Relaxed structures: Pt3Ni3GeSi2

In Pt3Ni3GeSi2 at 6 GPa, every Ge atom was replaced by V or Pd. Each began in the structure of Pt3Ni3GeSi2, and the atoms and the lattice relaxed at 6 GPa within its symmetry.

Pt3Ni3GeSi2 (I-4m2), at 6 GPa, relaxed in AM05 (Quantum ESPRESSO):
{"group": "I-4m2", "cell": {"a": 3.737, "c": 17.686}, "sites": [["Ge", "2a", 0, 0, 0], ["Ni", "2c", 0, 0.5, 0.25], ["Ni", "4f", 0, 0.5, 0.0902], ["Pt", "2d", 0, 0.5, 0.75], ["Pt", "4f", 0, 0.5, 0.5873], ["Si", "4e", 0, 0, 0.3316]]}

Pt3Ni3GeSi2 (I-4m2), at 6 GPa, relaxed in MS2 (VASP):
{"group": "I-4m2", "cell": {"a": 3.736, "c": 17.719}, "sites": [["Ge", "2a", 0, 0, 0], ["Ni", "2c", 0, 0.5, 0.25], ["Ni", "4f", 0, 0.5, 0.0906], ["Pt", "2d", 0, 0.5, 0.75], ["Pt", "4f", 0, 0.5, 0.5877], ["Si", "4e", 0, 0, 0.3314]]}

Pt3Ni3GeSi2 (I-4m2), at 6 GPa, relaxed in MS-PBEl (VASP):
{"group": "I-4m2", "cell": {"a": 3.752, "c": 17.653}, "sites": [["Ge", "2a", 0, 0, 0], ["Ni", "2c", 0, 0.5, 0.25], ["Ni", "4f", 0, 0.5, 0.0897], ["Pt", "2d", 0, 0.5, 0.75], ["Pt", "4f", 0, 0.5, 0.5872], ["Si", "4e", 0, 0, 0.3316]]}

Pt3Ni3VSi2 (I-4m2), at 6 GPa, relaxed in r2SCAN (VASP):
{"group": "I-4m2", "cell": {"a": 3.722, "c": 18.101}, "sites": [["Ni", "2c", 0, 0.5, 0.25], ["Ni", "4f", 0, 0.5, 0.0906], ["Pt", "2d", 0, 0.5, 0.75], ["Pt", "4f", 0, 0.5, 0.5878], ["Si", "4e", 0, 0, 0.3307], ["V", "2a", 0, 0, 0]]}

Pt3Ni3VSi2 (I-4m2), at 6 GPa, relaxed in PBEsol (VASP):
{"group": "I-4m2", "cell": {"a": 3.7, "c": 18.102}, "sites": [["Ni", "2c", 0, 0.5, 0.25], ["Ni", "4f", 0, 0.5, 0.0894], ["Pt", "2d", 0, 0.5, 0.75], ["Pt", "4f", 0, 0.5, 0.5872], ["Si", "4e", 0, 0, 0.3309], ["V", "2a", 0, 0, 0]]}

Pt3Ni3PdSi2 (I-4m2), at 6 GPa, relaxed in r2SCAN (VASP):
{"group": "I-4m2", "cell": {"a": 3.728, "c": 18.576}, "sites": [["Ni", "2c", 0, 0.5, 0.25], ["Ni", "4f", 0, 0.5, 0.0988], ["Pd", "2a", 0, 0, 0], ["Pt", "2d", 0, 0.5, 0.75], ["Pt", "4f", 0, 0.5, 0.5969], ["Si", "4e", 0, 0, 0.3285]]}

Pt3Ni3PdSi2 (I-4m2), at 6 GPa, relaxed in PBEsol (VASP):
{"group": "I-4m2", "cell": {"a": 3.711, "c": 18.491}, "sites": [["Ni", "2c", 0, 0.5, 0.25], ["Ni", "4f", 0, 0.5, 0.0974], ["Pd", "2a", 0, 0, 0], ["Pt", "2d", 0, 0.5, 0.75], ["Pt", "4f", 0, 0.5, 0.5961], ["Si", "4e", 0, 0, 0.3288]]}

Pt3Ni3PdSi2 (I-4m2), at 6 GPa, relaxed in AM05 (Quantum ESPRESSO):
{"group": "I-4m2", "cell": {"a": 3.702, "c": 18.52}, "sites": [["Ni", "2c", 0, 0.5, 0.25], ["Ni", "4f", 0, 0.5, 0.098], ["Pd", "2a", 0, 0, 0], ["Pt", "2d", 0, 0.5, 0.75], ["Pt", "4f", 0, 0.5, 0.5966], ["Si", "4e", 0, 0, 0.3285]]}

Pt3Ni3PdSi2 (I-4m2), at 6 GPa, relaxed in MS2 (VASP):
{"group": "I-4m2", "cell": {"a": 3.68, "c": 18.718}, "sites": [["Ni", "2c", 0, 0.5, 0.25], ["Ni", "4f", 0, 0.5, 0.0975], ["Pd", "2a", 0, 0, 0], ["Pt", "2d", 0, 0.5, 0.75], ["Pt", "4f", 0, 0.5, 0.5965], ["Si", "4e", 0, 0, 0.3283]]}

Pt3Ni3PdSi2 (I-4m2), at 6 GPa, relaxed in MS-PBEl (VASP):
{"group": "I-4m2", "cell": {"a": 3.699, "c": 18.674}, "sites": [["Ni", "2c", 0, 0.5, 0.25], ["Ni", "4f", 0, 0.5, 0.0974], ["Pd", "2a", 0, 0, 0], ["Pt", "2d", 0, 0.5, 0.75], ["Pt", "4f", 0, 0.5, 0.5965], ["Si", "4e", 0, 0, 0.3284]]}
